Relaxed structures: Mg3ZnO4

In Mg3ZnO4, one Zn atom in 4 was replaced by Li or Al. All runs used one cell of 32 atoms, in which the atoms and the lattice relaxed.

Mg3ZnO4 (Pm-3m), relaxed in PBE+D3(BJ) (SIESTA):
{"group": "Pm-3m", "cell": {"a": 4.246}, "sites": [["Mg", "3c", 0, 0.5, 0.5], ["O", "1b", 0.5, 0.5, 0.5], ["O", "3d", 0, 0, 0.5], ["Zn", "1a", 0, 0, 0]]}

Li substituting for Zn in Mg3ZnO4 (Pm-3m), 1 in 4, relaxed in r2SCAN (VASP):
{"group": "Im-3m", "cell": {"a": 8.398}, "sites": [["Li", "2a", 0, 0, 0], ["Mg", "24h", 0, 0.2475, 0.2475], ["O", "8c", 0.25, 0.25, 0.25], ["O", "12d", 0, 0.25, 0.5], ["O", "12e", 0, 0, 0.2545], ["Zn", "6b", 0, 0, 0.5]]}

Li substituting for Zn in Mg3ZnO4 (Pm-3m), 1 in 4, relaxed in PBEsol (Quantum ESPRESSO):
{"group": "Im-3m", "cell": {"a": 8.424}, "sites": [["Li", "2a", 0, 0, 0], ["Mg", "24h", 0, 0.2477, 0.2477], ["O", "8c", 0.25, 0.25, 0.25], ["O", "12d", 0, 0.25, 0.5], ["O", "12e", 0, 0, 0.255], ["Zn", "6b", 0, 0, 0.5]]}

Li substituting for Zn in Mg3ZnO4 (Pm-3m), 1 in 4, relaxed in PBE+D3(BJ) (SIESTA):
{"group": "Im-3m", "cell": {"a": 8.461}, "sites": [["Li", "2a", 0, 0, 0], ["Mg", "24h", 0, 0.248, 0.248], ["O", "8c", 0.25, 0.25, 0.25], ["O", "12d", 0, 0.25, 0.5], ["O", "12e", 0, 0, 0.2539], ["Zn", "6b", 0, 0, 0.5]]}

Al substituting for Zn in Mg3ZnO4 (Pm-3m), 1 in 4, spin-polarized, relaxed in r2SCAN (VASP):
{"group": "Im-3m", "cell": {"a": 8.459}, "sites": [["Al", "2a", 0, 0, 0], ["Mg", "24h", 0, 0.2499, 0.2499], ["O", "8c", 0.25, 0.25, 0.25], ["O", "12d", 0, 0.25, 0.5], ["O", "12e", 0, 0, 0.2293], ["Zn", "6b", 0, 0, 0.5]]}

Al substituting for Zn in Mg3ZnO4 (Pm-3m), 1 in 4, spin-polarized, relaxed in PBEsol (Quantum ESPRESSO):
{"group": "Im-3m", "cell": {"a": 8.486}, "sites": [["Al", "2a", 0, 0, 0], ["Mg", "24h", 0, 0.2499, 0.2499], ["O", "8c", 0.25, 0.25, 0.25], ["O", "12d", 0, 0.25, 0.5], ["O", "12e", 0, 0, 0.2298], ["Zn", "6b", 0, 0, 0.5]]}

Al substituting for Zn in Mg3ZnO4 (Pm-3m), 1 in 4, spin-polarized, relaxed in PBE+D3(BJ) (SIESTA):
{"group": "Im-3m", "cell": {"a": 8.517}, "sites": [["Al", "2a", 0, 0, 0], ["Mg", "24h", 0, 0.25, 0.25], ["O", "8c", 0.25, 0.25, 0.25], ["O", "12d", 0, 0.25, 0.5], ["O", "12e", 0, 0, 0.2304], ["Zn", "6b", 0, 0, 0.5]]}
